Relaxed structures from a DFT study of Cd on Y's site in Y2O3 (Ia-3)

They can include metastable forms and reference structures, such as a clean host or a free molecule. Learned potentials proposed many of the starting structures, and made any amorphous part.

A periodic cell (CdO48Y31, charge -1), relaxed in HSE06:
80
Lattice="0 0 -10.6087 0 10.6087 0 10.6087 0 0" pbc="T T T"
Cd 0.004 0.005 -10.606
Y 7.965 7.617 -10.605
Y 2.63 8.32 -10.606
O 3.814 1.384 -9.561
O 6.791 3.921 -9.572
O 1.487 6.673 -9.572
O 9.058 9.19 -9.513
O 9.511 1.548 -9.194
O 1.049 3.815 -9.227
O 6.346 6.79 -9.23
O 4.28 9.124 -9.229
O 6.672 1.039 -9.122
O 3.927 4.263 -9.116
O 9.226 6.328 -9.125
O 1.415 9.515 -9.065
Y 5.306 2.647 -8.312
Y 10.603 7.979 -8.323
Y 8.319 0.005 -7.98
Y 2.299 5.308 -7.964
Y 7.609 5.296 -7.966
Y 2.989 10.602 -7.967
Y 10.599 2.644 -7.62
Y 5.309 7.963 -7.613
O 1.382 1.05 -6.795
O 9.226 4.262 -6.792
O 3.926 6.348 -6.799
O 6.686 9.568 -6.795
O 4.263 1.496 -6.683
O 6.348 3.812 -6.684
O 1.038 6.792 -6.69
O 9.568 9.118 -6.676
O 6.796 6.682 -6.353
O 9.121 1.382 -6.329
O 1.494 3.928 -6.348
O 3.818 9.227 -6.35
Y 5.303 -0.001 -5.308
Y 2.647 2.299 -5.304
Y 7.962 3 -5.299
Y 5.304 5.305 -5.306
Y 10.606 5.304 -5.307
Y 2.644 7.61 -5.315
Y 7.96 8.308 -5.308
Y 10.608 10.607 -5.307
O 6.788 1.381 -4.264
O 3.81 3.927 -4.262
O 9.112 6.679 -4.267
O 1.485 9.226 -4.284
O 1.039 1.489 -3.937
O 9.568 3.816 -3.923
O 4.257 6.797 -3.93
O 6.343 9.113 -3.932
O 3.921 1.039 -3.819
O 6.679 4.258 -3.813
O 1.379 6.346 -3.823
O 9.224 9.559 -3.818
Y 5.295 2.644 -3.001
Y 0.005 7.965 -2.993
Y 8.306 5.302 -2.652
Y 7.618 0.005 -2.645
Y 2.997 5.312 -2.648
Y 2.287 10.602 -2.633
Y 0.003 2.63 -2.292
Y 5.302 7.96 -2.303
O 9.189 1.097 -1.551
O 1.381 4.28 -1.49
O 6.678 6.344 -1.498
O 3.935 9.569 -1.492
O 6.327 1.487 -1.385
O 4.26 3.82 -1.384
O 9.558 6.791 -1.386
O 1.099 9.056 -1.423
O 1.546 1.416 -1.097
O 6.792 9.224 -1.052
O 9.118 3.935 -1.042
O 3.816 6.688 -1.042
Y 5.303 0.001 -0.004
Y 7.976 2.288 -0.008
Y 2.643 2.991 -0.01
Y 5.303 5.304 -0.002
Y 10.607 5.303 -0.002

A periodic cell (CdO48Y31, charge -2, net moment 1 μB), relaxed in HSE06:
80
Lattice="0 0 -10.6087 0 10.6087 0 10.6087 0 0" pbc="T T T"
Y 2.661 8.291 -10.586
Y 5.314 10.607 -10.604
O 3.807 1.378 -9.555
O 6.79 3.919 -9.573
O 1.508 6.653 -9.561
O 8.919 9.094 -9.325
O 9.471 1.557 -9.193
O 1.064 3.798 -9.233
O 6.347 6.775 -9.236
O 4.302 9.124 -9.214
O 6.661 1.049 -9.111
O 3.935 4.256 -9.121
O 9.241 6.293 -9.132
O 1.425 9.463 -9.054
Y 5.305 2.642 -8.311
Y 10.596 7.978 -8.305
Y 8.299 0.024 -7.958
Y 2.309 5.296 -7.968
Y 7.618 5.294 -7.978
Y 2.977 10.587 -7.978
Y 10.596 2.633 -7.642
Y 5.329 7.962 -7.615
O 1.387 1.055 -6.812
O 9.227 4.258 -6.795
O 3.937 6.342 -6.803
O 6.683 9.57 -6.773
O 4.265 1.489 -6.685
O 6.351 3.808 -6.683
O 1.047 6.782 -6.692
O 9.594 9.123 -6.641
O 1.498 3.926 -6.355
O 6.806 6.678 -6.356
O 3.824 9.219 -6.352
O 9.133 1.396 -6.317
Y 0.008 0.007 -5.306
Y 2.651 2.3 -5.315
Y 7.97 2.995 -5.291
Y 0.003 5.308 -5.315
Y 5.313 5.305 -5.306
Y 2.641 7.609 -5.317
Y 7.973 8.314 -5.308
Y 5.304 10.602 -5.303
O 6.784 1.375 -4.272
O 3.817 3.927 -4.268
O 9.113 6.68 -4.273
O 1.487 9.232 -4.317
O 1.058 1.499 -3.958
O 9.579 3.837 -3.936
O 4.263 6.798 -3.932
O 6.346 9.104 -3.93
O 9.222 9.574 -3.851
O 3.928 1.038 -3.829
O 6.686 4.254 -3.813
O 1.384 6.338 -3.836
Y 5.302 2.632 -3.001
Y 10.601 7.983 -2.978
Y 3.003 5.32 -2.649
Y 8.322 5.302 -2.647
Y 2.315 10.588 -2.632
Y 7.641 10.592 -2.628
Y 0.034 2.652 -2.32
Y 5.311 7.964 -2.297
O 9.104 1.284 -1.699
O 1.405 4.294 -1.486
O 6.689 6.337 -1.507
O 1.293 8.911 -1.516
O 3.978 9.585 -1.488
O 6.303 1.478 -1.378
O 4.267 3.815 -1.392
O 9.583 6.759 -1.397
O 1.566 1.417 -1.149
O 9.131 3.969 -1.026
O 3.846 6.674 -1.041
O 6.768 9.213 -1.037
Cd 10.401 10.391 -0.219
Y 7.988 2.306 -0.024
Y 2.642 2.968 -0.024
Y 0.015 5.305 -0.003
Y 5.317 5.296 -0.008
Y 7.992 7.632 -0.018

A periodic cell (CdO48Y31, charge -3), relaxed in HSE06:
80
Lattice="0 0 -10.6087 0 10.6087 0 10.6087 0 0" pbc="T T T"
Y 2.676 8.27 -10.564
Y 5.322 10.604 -10.592
O 6.79 3.914 -9.573
O 1.519 6.639 -9.553
O 3.802 1.375 -9.541
O 9.408 1.614 -9.155
O 1.079 3.795 -9.233
O 6.334 6.753 -9.227
O 4.32 9.128 -9.199
O 6.647 1.056 -9.101
O 3.944 4.256 -9.118
O 9.258 6.263 -9.137
O 8.739 8.976 -9.132
O 1.459 9.403 -9.005
Y 5.305 2.641 -8.304
Y 10.577 7.988 -8.284
Y 2.317 5.298 -7.968
Y 7.626 5.294 -7.987
Y 2.972 10.58 -7.967
Y 8.28 0.048 -7.943
Y 10.591 2.643 -7.645
Y 5.351 7.97 -7.612
O 1.386 1.07 -6.816
O 9.226 4.265 -6.788
O 3.946 6.345 -6.799
O 4.266 1.494 -6.676
O 6.356 3.811 -6.676
O 1.047 6.781 -6.696
O 6.681 9.585 -6.743
O 9.623 9.136 -6.607
O 1.503 3.936 -6.352
O 6.816 6.681 -6.354
O 9.138 1.413 -6.296
O 3.831 9.216 -6.346
Y 0.007 0.018 -5.298
Y 2.652 2.306 -5.315
Y 7.98 2.998 -5.267
Y 0.002 5.322 -5.316
Y 5.321 5.311 -5.301
Y 2.633 7.616 -5.32
Y 7.986 8.329 -5.307
Y 5.301 10.602 -5.291
O 6.761 1.383 -4.285
O 3.823 3.935 -4.267
O 9.109 6.688 -4.274
O 1.485 9.247 -4.344
O 1.068 1.511 -3.971
O 9.595 3.868 -3.94
O 1.394 6.327 -3.855
O 4.265 6.805 -3.93
O 6.346 9.101 -3.923
O 9.215 9.581 -3.861
O 3.925 1.039 -3.829
O 6.69 4.257 -3.804
Y 5.302 2.624 -2.994
Y 10.6 7.986 -2.973
Y 3.007 5.337 -2.642
Y 8.34 5.304 -2.636
Y 2.335 10.57 -2.624
Y 7.652 10.591 -2.622
Y 0.056 2.669 -2.341
Y 5.314 7.975 -2.282
O 8.986 1.478 -1.882
O 1.47 8.747 -1.623
O 1.422 4.313 -1.481
O 6.697 6.336 -1.51
O 4.009 9.611 -1.476
O 6.272 1.472 -1.362
O 4.274 3.821 -1.392
O 9.59 6.75 -1.405
O 1.615 1.45 -1.209
O 9.144 4.003 -0.997
O 3.874 6.67 -1.029
O 6.755 9.204 -1.03
Cd 10.164 10.15 -0.458
Y 7.998 2.324 -0.043
Y 2.649 2.962 -0.03
Y 0.027 5.312 -0.005
Y 5.33 5.295 -0.008
Y 7.995 7.643 -0.018

A periodic cell (CdO48Y31, net moment 1 μB), relaxed in HSE06:
80
Lattice="0 0 -10.6087 0 10.6087 0 10.6087 0 0" pbc="T T T"
Y 7.964 2.29 -10.602
O 3.826 1.387 -9.562
O 6.8 3.919 -9.568
O 1.484 6.699 -9.564
O 9.061 9.181 -9.514
O 9.557 1.5 -9.227
O 1.049 3.823 -9.23
O 6.339 6.79 -9.23
O 4.24 9.124 -9.226
O 6.685 1.044 -9.119
O 3.93 4.269 -9.113
O 9.225 6.331 -9.124
O 1.36 9.584 -9.141
Y 5.308 2.655 -8.31
Y 10.576 7.955 -8.325
Y 3.004 0.026 -7.961
Y 2.3 5.312 -7.959
Y 7.607 5.306 -7.957
Y 8.31 10.587 -7.968
Y 0.018 2.652 -7.614
Y 5.303 7.96 -7.613
O 1.388 1.043 -6.793
O 9.231 4.256 -6.8
O 3.92 6.357 -6.794
O 6.68 9.563 -6.793
O 4.257 1.487 -6.691
O 6.35 3.813 -6.688
O 1.037 6.8 -6.69
O 9.569 9.112 -6.677
O 9.126 1.381 -6.364
O 1.493 3.926 -6.351
O 6.788 6.683 -6.35
O 3.805 9.236 -6.355
Y 10.607 0.001 -5.306
Y 2.651 2.308 -5.301
Y 7.965 2.996 -5.31
Y 5.302 5.303 -5.308
Y 10.607 5.305 -5.308
Y 2.642 7.612 -5.302
Y 7.956 8.301 -5.316
Y 5.303 10.607 -5.306
O 6.801 1.372 -4.261
O 3.816 3.924 -4.261
O 9.112 6.683 -4.261
O 1.479 9.228 -4.25
O 1.039 1.497 -3.937
O 9.57 3.809 -3.925
O 4.257 6.794 -3.926
O 6.351 9.119 -3.922
O 3.926 1.046 -3.82
O 6.686 4.252 -3.821
O 1.375 6.351 -3.815
O 9.218 9.564 -3.82
Y 5.306 2.649 -3
Y 10.59 7.955 -2.999
Y 2.999 5.305 -2.656
Y 8.306 5.293 -2.654
Y 7.603 10.584 -2.654
Y 2.297 0.019 -2.647
Y 0.028 2.653 -2.289
Y 5.295 7.954 -2.304
O 9.247 1.023 -1.472
O 1.382 4.276 -1.491
O 6.677 6.341 -1.502
O 3.921 9.566 -1.493
O 6.365 1.483 -1.387
O 4.265 3.817 -1.384
O 9.556 6.786 -1.384
O 1.049 9.109 -1.387
O 1.546 1.427 -1.101
O 6.781 9.221 -1.053
O 9.123 3.91 -1.048
O 3.807 6.689 -1.044
Cd -0.001 0.001 -0.002
Y 2.653 2.997 -0.002
Y 0 5.305 -0.003
Y 5.304 5.303 -0.004
Y 7.952 7.611 0
Y 2.641 8.318 -0.013
Y 5.304 10.607 -0.001

A periodic cell (CdO48Y31, charge -1), relaxed in DD-RSH-CAM:
80
Lattice="0 0 -10.6087 0 10.6087 0 10.6087 0 0" pbc="T T T"
Cd 0.004 0.005 -10.606
Y 7.966 7.615 -10.603
Y 2.628 8.322 -10.607
O 3.821 1.387 -9.558
O 6.782 3.918 -9.568
O 1.478 6.676 -9.569
O 9.064 9.185 -9.507
O 9.506 1.542 -9.189
O 1.052 3.822 -9.224
O 6.349 6.781 -9.226
O 4.278 9.132 -9.226
O 6.675 1.042 -9.131
O 3.923 4.258 -9.125
O 9.223 6.331 -9.132
O 1.42 9.51 -9.071
Y 5.306 2.646 -8.315
Y 10.604 7.98 -8.324
Y 8.321 0.005 -7.981
Y 2.296 5.307 -7.964
Y 7.607 5.296 -7.966
Y 2.991 10.6 -7.968
Y 10.597 2.643 -7.619
Y 5.308 7.963 -7.611
O 1.384 1.054 -6.788
O 9.222 4.259 -6.784
O 3.922 6.351 -6.79
O 6.689 9.564 -6.787
O 4.259 1.486 -6.687
O 6.351 3.82 -6.688
O 1.042 6.783 -6.692
O 9.564 9.127 -6.678
O 1.485 3.924 -6.352
O 6.788 6.686 -6.356
O 3.826 9.223 -6.353
O 9.129 1.385 -6.331
Y 5.303 -0.001 -5.308
Y 2.647 2.296 -5.305
Y 7.962 3.002 -5.299
Y 5.305 5.305 -5.306
Y 10.606 5.304 -5.307
Y 2.644 7.608 -5.315
Y 7.96 8.311 -5.307
Y 10.608 10.607 -5.307
O 6.779 1.384 -4.261
O 3.818 3.923 -4.259
O 9.121 6.683 -4.263
O 1.478 9.223 -4.281
O 1.042 1.48 -3.935
O 9.564 3.824 -3.921
O 4.255 6.789 -3.926
O 6.347 9.123 -3.928
O 3.918 1.043 -3.828
O 6.683 4.255 -3.822
O 1.383 6.349 -3.831
O 9.221 9.556 -3.825
Y 5.295 2.644 -3.003
Y 0.007 7.965 -2.995
Y 8.309 5.303 -2.651
Y 7.616 0.007 -2.645
Y 3 5.312 -2.648
Y 2.286 10.604 -2.631
Y 0.002 2.628 -2.29
Y 5.303 7.961 -2.3
O 9.184 1.102 -1.545
O 1.384 4.278 -1.482
O 6.682 6.348 -1.488
O 3.933 9.565 -1.483
O 6.329 1.479 -1.388
O 4.257 3.828 -1.388
O 9.555 6.784 -1.389
O 1.105 9.062 -1.429
O 1.539 1.421 -1.102
O 6.785 9.222 -1.055
O 9.126 3.933 -1.046
O 3.824 6.691 -1.046
Y 5.303 0.001 -0.004
Y 7.978 2.286 -0.007
Y 2.642 2.993 -0.012
Y 5.303 5.304 -0.001
Y 10.607 5.303 -0.002

A periodic cell (CdO48Y31, charge -2, net moment 1 μB), relaxed in DD-RSH-CAM:
80
Lattice="0 0 -10.6087 0 10.6087 0 10.6087 0 0" pbc="T T T"
Y 2.657 8.291 -10.591
Y 5.312 10.607 -10.605
O 3.813 1.382 -9.552
O 6.78 3.918 -9.569
O 1.5 6.653 -9.558
O 8.932 9.093 -9.323
O 9.457 1.558 -9.184
O 1.067 3.804 -9.229
O 6.351 6.769 -9.232
O 4.297 9.13 -9.212
O 6.662 1.052 -9.12
O 3.931 4.253 -9.129
O 9.237 6.296 -9.141
O 1.435 9.45 -9.053
Y 5.304 2.642 -8.315
Y 10.596 7.976 -8.304
Y 8.299 0.019 -7.962
Y 2.305 5.295 -7.969
Y 7.616 5.296 -7.979
Y 2.982 10.586 -7.978
Y 10.594 2.633 -7.638
Y 5.327 7.962 -7.614
O 1.39 1.058 -6.807
O 9.223 4.257 -6.787
O 3.931 6.345 -6.794
O 6.684 9.565 -6.766
O 4.262 1.481 -6.689
O 6.354 3.817 -6.688
O 1.051 6.772 -6.692
O 9.59 9.13 -6.645
O 1.49 3.922 -6.358
O 6.796 6.682 -6.359
O 3.832 9.215 -6.354
O 9.139 1.398 -6.323
Y 0.007 0.006 -5.308
Y 2.65 2.296 -5.316
Y 7.97 2.996 -5.293
Y 0.003 5.307 -5.312
Y 5.313 5.304 -5.306
Y 2.641 7.606 -5.314
Y 7.973 8.317 -5.308
Y 5.307 10.602 -5.303
O 6.778 1.378 -4.268
O 3.826 3.922 -4.266
O 9.122 6.685 -4.269
O 1.478 9.228 -4.315
O 1.061 1.491 -3.958
O 9.573 3.845 -3.935
O 4.26 6.788 -3.928
O 6.35 9.113 -3.926
O 9.219 9.572 -3.865
O 3.927 1.042 -3.839
O 6.69 4.251 -3.823
O 1.387 6.342 -3.842
Y 5.305 2.631 -3.003
Y 10.599 7.988 -2.973
Y 3.005 5.317 -2.649
Y 8.325 5.302 -2.646
Y 2.316 10.587 -2.634
Y 7.646 10.59 -2.623
Y 0.028 2.648 -2.32
Y 5.311 7.964 -2.294
O 9.103 1.286 -1.686
O 1.406 4.288 -1.48
O 6.694 6.341 -1.497
O 1.296 8.924 -1.517
O 3.974 9.581 -1.48
O 6.305 1.469 -1.382
O 4.266 3.823 -1.396
O 9.581 6.745 -1.4
O 1.567 1.426 -1.161
O 9.139 3.966 -1.029
O 3.853 6.676 -1.046
O 6.754 9.21 -1.038
Cd 10.413 10.403 -0.207
Y 7.985 2.307 -0.024
Y 2.642 2.973 -0.025
Y 0.014 5.303 -0.003
Y 5.316 5.298 -0.008
Y 7.996 7.638 -0.02

A periodic cell (CdO48Y31, charge -3), relaxed in DD-RSH-CAM:
80
Lattice="0 0 -10.6087 0 10.6087 0 10.6087 0 0" pbc="T T T"
Y 5.316 0 -10.598
Y 2.674 8.272 -10.561
O 6.779 3.914 -9.573
O 1.513 6.634 -9.551
O 3.802 1.382 -9.545
O 1.076 3.793 -9.228
O 6.338 6.748 -9.222
O 4.328 9.131 -9.196
O 6.642 1.058 -9.108
O 9.382 1.633 -9.14
O 3.936 4.256 -9.127
O 9.247 6.261 -9.142
O 8.754 8.982 -9.133
O 1.474 9.376 -8.982
Y 5.3 2.642 -8.314
Y 10.575 7.979 -8.284
Y 2.306 5.29 -7.968
Y 7.616 5.288 -7.984
Y 2.983 10.576 -7.973
Y 8.279 0.05 -7.945
Y 10.584 2.64 -7.635
Y 5.351 7.965 -7.604
O 1.392 1.066 -6.817
O 9.221 4.265 -6.777
O 3.939 6.344 -6.796
O 4.266 1.482 -6.684
O 6.353 3.814 -6.682
O 1.048 6.771 -6.695
O 6.684 9.581 -6.736
O 9.615 9.14 -6.61
O 1.493 3.928 -6.353
O 6.808 6.681 -6.354
O 9.141 1.415 -6.289
O 3.841 9.213 -6.347
Y 0.01 0.014 -5.303
Y 2.653 2.298 -5.321
Y 7.974 3.006 -5.269
Y 0.005 5.319 -5.313
Y 5.316 5.307 -5.304
Y 2.638 7.607 -5.321
Y 7.984 8.328 -5.303
Y 5.308 10.605 -5.292
O 6.758 1.388 -4.281
O 3.824 3.929 -4.266
O 9.124 6.694 -4.268
O 1.479 9.238 -4.346
O 1.07 1.504 -3.977
O 9.59 3.876 -3.935
O 1.397 6.331 -3.861
O 4.266 6.798 -3.93
O 6.352 9.114 -3.917
O 9.211 9.581 -3.872
O 3.924 1.039 -3.84
O 6.691 4.257 -3.812
Y 5.3 2.627 -3.004
Y 10.605 7.994 -2.966
Y 3.016 5.34 -2.645
Y 8.337 5.308 -2.635
Y 2.336 10.569 -2.631
Y 7.656 10.595 -2.615
Y 0.058 2.666 -2.341
Y 5.316 7.974 -2.283
O 8.992 1.476 -1.868
O 1.471 8.759 -1.618
O 1.424 4.32 -1.479
O 6.702 6.343 -1.496
O 4.006 9.603 -1.471
O 6.271 1.468 -1.372
O 4.273 3.831 -1.399
O 9.591 6.738 -1.409
O 1.636 1.468 -1.235
O 9.15 4 -1.005
O 3.881 6.675 -1.031
O 6.744 9.2 -1.029
Cd 10.187 10.171 -0.438
Y 7.99 2.326 -0.044
Y 2.647 2.974 -0.034
Y 0.022 5.308 0
Y 5.327 5.297 -0.006
Y 8.003 7.647 -0.015

A periodic cell (CdO48Y31, net moment 1 μB), relaxed in DD-RSH-CAM:
80
Lattice="0 0 -10.6087 0 10.6087 0 10.6087 0 0" pbc="T T T"
Y 7.97 2.292 -10.605
Y 10.603 5.297 -10.606
Y 7.956 7.604 -10.603
Y 2.626 8.335 -10.607
Cd 10.468 10.5 -10.593
Y 2.727 3.091 -10.536
O 3.8 1.399 -9.571
O 6.792 3.92 -9.56
O 1.476 6.682 -9.578
O 9.03 9.164 -9.489
O 9.52 1.527 -9.201
O 1.066 3.837 -9.214
O 6.354 6.791 -9.225
O 4.258 9.136 -9.228
O 6.671 1.046 -9.127
O 3.938 4.284 -9.108
O 9.229 6.314 -9.142
O 1.395 9.522 -9.085
Y 5.317 2.646 -8.301
Y 10.594 7.97 -8.32
Y 8.311 0.004 -7.968
Y 7.608 5.305 -7.959
Y 2.981 10.604 -7.963
Y 2.288 5.322 -7.943
Y 10.606 2.644 -7.616
Y 5.311 7.968 -7.611
O 1.383 1.057 -6.768
O 9.223 4.256 -6.786
O 3.922 6.356 -6.791
O 6.689 9.568 -6.79
O 4.254 1.489 -6.692
O 6.35 3.818 -6.689
O 1.04 6.786 -6.693
O 9.57 9.134 -6.675
O 6.786 6.688 -6.351
O 3.821 9.224 -6.351
O 9.132 1.389 -6.334
O 1.484 3.93 -6.338
Y 5.316 0.003 -5.32
Y 10.593 0 -5.312
Y 2.655 2.308 -5.304
Y 7.949 3.003 -5.313
Y 5.306 5.307 -5.306
Y 10.602 5.313 -5.314
Y 2.655 7.59 -5.319
Y 7.957 8.312 -5.312
O 6.788 1.389 -4.256
O 9.12 6.69 -4.257
O 1.48 9.201 -4.298
O 3.826 3.92 -4.249
O 1.067 1.468 -3.88
O 9.551 3.822 -3.926
O 4.251 6.781 -3.921
O 6.349 9.123 -3.927
O 3.932 1.038 -3.843
O 6.684 4.256 -3.823
O 1.377 6.343 -3.81
O 9.223 9.558 -3.822
Y 5.306 2.646 -2.999
Y 10.598 7.964 -2.997
Y 2.344 10.513 -2.755
Y 3.003 5.298 -2.652
Y 8.292 5.321 -2.659
Y 7.609 -0.001 -2.647
Y 10.517 2.667 -2.351
Y 5.303 7.957 -2.303
O 9.215 1.092 -1.531
O 1.394 4.153 -1.488
O 6.684 6.353 -1.491
O 3.929 9.556 -1.499
O 6.343 1.477 -1.385
O 4.279 3.843 -1.37
O 9.573 6.788 -1.386
O 1.081 9.166 -1.425
O 1.647 1.422 -1.131
O 9.112 3.939 -1.062
O 6.786 9.223 -1.051
O 3.811 6.688 -1.046
Y 5.327 5.327 0
Y 5.304 10.607 -0.005

A periodic cell (CdO48Y31, charge +1, net moment 2 μB), relaxed in HSE06:
80
Lattice="0 0 -10.6087 0 10.6087 0 10.6087 0 0" pbc="T T T"
Y 7.924 2.318 -10.608
Y 2.678 3.026 -10.561
Y 10.601 5.309 -10.607
Cd 0.002 10.569 -10.599
O 3.822 1.389 -9.574
O 6.794 3.929 -9.565
O 1.485 6.696 -9.572
O 9.1 9.22 -9.555
O 9.579 1.479 -9.257
O 1.044 3.83 -9.223
O 6.35 6.803 -9.235
O 4.25 9.131 -9.231
O 6.698 1.055 -9.119
O 3.914 4.26 -9.122
O 9.229 6.351 -9.132
O 1.373 9.577 -9.123
Y 5.313 2.656 -8.298
Y 10.605 7.958 -8.317
Y 3.001 0.02 -7.957
Y 2.299 5.326 -7.953
Y 7.611 5.313 -7.959
Y 8.293 10.577 -7.954
Y 0.045 2.674 -7.592
Y 5.296 7.955 -7.614
O 1.389 1.05 -6.777
O 9.236 4.26 -6.802
O 3.921 6.351 -6.797
O 6.683 9.562 -6.801
O 4.263 1.494 -6.688
O 6.352 3.818 -6.69
O 1.041 6.798 -6.689
O 9.562 9.116 -6.684
O 9.127 1.384 -6.397
O 6.79 6.687 -6.354
O 3.807 9.234 -6.354
O 1.487 3.923 -6.347
Y 5.301 0.002 -5.315
Y 10.606 0 -5.311
Y 2.662 2.306 -5.294
Y 7.953 2.997 -5.321
Y 5.306 5.306 -5.306
Y 10.601 5.315 -5.31
Y 2.651 7.607 -5.307
Y 7.952 8.295 -5.315
O 6.807 1.368 -4.264
O 3.819 3.922 -4.255
O 9.112 6.686 -4.261
O 1.485 9.226 -4.257
O 1.048 1.49 -3.904
O 9.562 3.809 -3.932
O 4.254 6.791 -3.926
O 6.35 9.12 -3.922
O 3.927 1.041 -3.814
O 6.685 4.252 -3.825
O 1.371 6.347 -3.805
O 9.223 9.573 -3.817
Y 5.313 2.652 -3.003
Y 10.585 7.951 -3.003
Y 2.999 5.299 -2.656
Y 8.289 5.303 -2.662
Y 2.302 10.583 -2.689
Y 7.59 10.562 -2.672
Y 10.598 2.687 -2.321
Y 5.289 7.948 -2.307
O 1.386 4.213 -1.494
O 6.675 6.346 -1.499
O 3.914 9.569 -1.496
O 9.265 1.021 -1.439
O 6.393 1.489 -1.391
O 4.264 3.804 -1.372
O 9.565 6.786 -1.387
O 1.041 9.139 -1.387
O 9.111 3.911 -1.062
O 6.78 9.223 -1.053
O 1.452 1.363 -1.028
O 3.801 6.686 -1.044
Y 5.306 5.315 -0.004
Y 7.952 7.609 -0.016
Y 2.653 8.319 -0.001
Y 5.305 10.603 -0.002

A periodic cell (CdO48Y31, charge +1, net moment 2 μB), relaxed in DD-RSH-CAM:
80
Lattice="0 0 -10.6087 0 10.6087 0 10.6087 0 0" pbc="T T T"
Y 5.308 5.342 -10.603
Y 10.597 5.297 -10.603
Y 2.64 8.318 -10.604
Y 2.735 3.084 -10.543
O 3.819 1.399 -9.561
O 6.772 3.939 -9.569
O 1.477 6.673 -9.572
O 9.032 9.187 -9.49
O 9.476 1.679 -9.192
O 1.06 3.813 -9.201
O 6.356 6.797 -9.219
O 4.257 9.142 -9.227
O 6.721 1.073 -9.137
O 3.936 4.282 -9.101
O 9.23 6.331 -9.135
O 1.378 9.537 -9.113
Y 5.318 2.657 -8.288
Y 0 7.963 -8.308
Y 2.976 0 -7.963
Y 7.611 5.314 -7.956
Y 2.305 5.337 -7.944
Y 8.25 10.534 -7.929
Y 5.293 7.956 -7.611
Y 0.07 2.73 -7.516
O 9.239 4.282 -6.762
O 3.921 6.357 -6.789
O 6.685 9.552 -6.793
O 1.389 1.074 -6.749
O 4.262 1.489 -6.689
O 6.362 3.825 -6.69
O 1.044 6.791 -6.688
O 9.547 9.12 -6.668
O 9.124 1.397 -6.442
O 3.821 9.227 -6.352
O 1.501 3.947 -6.316
O 6.783 6.689 -6.35
Y 5.312 0.001 -5.319
Y 2.675 2.301 -5.285
Y 7.946 3.005 -5.319
Y 5.305 5.307 -5.306
Y 10.607 5.333 -5.289
Y 2.659 7.595 -5.317
Y 7.946 8.295 -5.289
Y 10.595 10.603 -5.316
O 6.805 1.382 -4.267
O 9.117 6.688 -4.254
O 1.47 9.208 -4.32
O 3.828 3.919 -4.245
O 3.938 1.032 -3.85
O 1.061 1.462 -3.865
O 9.559 3.807 -3.921
O 4.253 6.78 -3.918
O 6.351 9.127 -3.92
O 6.692 4.256 -3.831
O 1.381 6.346 -3.807
O 9.224 9.573 -3.815
Y 5.303 2.658 -3.019
Y 10.602 7.947 -3.014
Y 2.356 10.506 -2.764
Y 8.29 5.323 -2.658
Y 7.604 10.597 -2.652
Y 3.002 5.3 -2.648
Y 10.527 2.665 -2.334
Y 5.305 7.951 -2.303
O 1.385 4.149 -1.478
O 6.685 6.353 -1.486
O 1.119 9.098 -1.465
O 3.936 9.556 -1.495
O 9.224 1.075 -1.432
O 6.322 1.48 -1.409
O 4.286 3.844 -1.372
O 9.572 6.792 -1.382
O 1.693 1.385 -1.114
O 9.096 3.935 -1.073
O 6.79 9.225 -1.05
O 3.81 6.689 -1.046
Y 7.846 2.351 -0.084
Cd 10.448 10.317 -0.138
Y 7.947 7.595 0.001
Y 5.297 10.598 -0.008
